Relaxed structures: TaVO5

Hydrostatic pressure was applied to TaVO5. The atoms and the lattice relaxed at each pressure.

TaVO5 (Pm), unstable to distortion according to a learned potential, relaxed in r2SCAN (doubtful):
{"group": "Pm", "cell": {"a": 3.79, "b": 3.63, "c": 6.449, "beta": 102.39}, "sites": [["O", "1a", 0.1868, 0, 0.8616], ["O", "1a", 0.602, 0, 0.507], ["O", "1a", 0.7771, 0, 0.1157], ["O", "1b", 0.2684, 0.5, 0.2595], ["O", "1b", 0.6579, 0.5, 0.7988], ["Ta", "1a", 0.319, 0, 0.1875], ["V", "1a", 0.6889, 0, 0.7698]]}

TaVO5 (Pm), at 1.5 GPa, relaxed in r2SCAN (doubtful):
{"group": "Pm", "cell": {"a": 3.769, "b": 3.614, "c": 6.379, "beta": 101.4}, "sites": [["O", "1a", 0.1908, 0, 0.8613], ["O", "1a", 0.6124, 0, 0.5036], ["O", "1a", 0.7718, 0, 0.1126], ["O", "1b", 0.2542, 0.5, 0.2658], ["O", "1b", 0.6622, 0.5, 0.7969], ["Ta", "1a", 0.3135, 0, 0.1908], ["V", "1a", 0.6952, 0, 0.7691]]}

TaVO5 (Pm), at 3 GPa, relaxed in r2SCAN (doubtful):
{"group": "Pm", "cell": {"a": 3.749, "b": 3.599, "c": 6.32, "beta": 100.55}, "sites": [["O", "1a", 0.1943, 0, 0.861], ["O", "1a", 0.6205, 0, 0.5004], ["O", "1a", 0.7676, 0, 0.1099], ["O", "1b", 0.2429, 0.5, 0.2715], ["O", "1b", 0.6656, 0.5, 0.7951], ["Ta", "1a", 0.3087, 0, 0.1937], ["V", "1a", 0.7004, 0, 0.7683]]}

TaVO5 (Pm), at 4.5 GPa, relaxed in r2SCAN (doubtful):
{"group": "Pm", "cell": {"a": 3.731, "b": 3.586, "c": 6.27, "beta": 99.78}, "sites": [["O", "1a", 0.1975, 0, 0.8607], ["O", "1a", 0.6263, 0, 0.4977], ["O", "1a", 0.7641, 0, 0.1078], ["O", "1b", 0.2335, 0.5, 0.2767], ["O", "1b", 0.6696, 0.5, 0.7935], ["Ta", "1a", 0.3043, 0, 0.1961], ["V", "1a", 0.7047, 0, 0.7675]]}
